Relaxed structures: TiO2

In TiO2, every Ti atom was replaced by V or Sn. Each began in the structure of TiO2, and the atoms and the lattice relaxed within its symmetry.

VO2 (P42/mnm), spin-polarized, relaxed in PBEsol (Quantum ESPRESSO):
{"group": "P4_2/mnm", "cell": {"a": 4.529, "c": 2.803}, "sites": [["O", "4g", 0.201, 0.799, 0], ["V", "2b", 0, 0, 0.5]]}

VO2 (P42/mnm), held on the lattice of TiO2, spin-polarized, relaxed in PBEsol (Quantum ESPRESSO):
{"group": "P4_2/mnm", "cell": {"a": 4.585, "c": 2.938}, "sites": [["O", "4g", 0.1972, 0.8028, 0], ["V", "2b", 0, 0, 0.5]]}
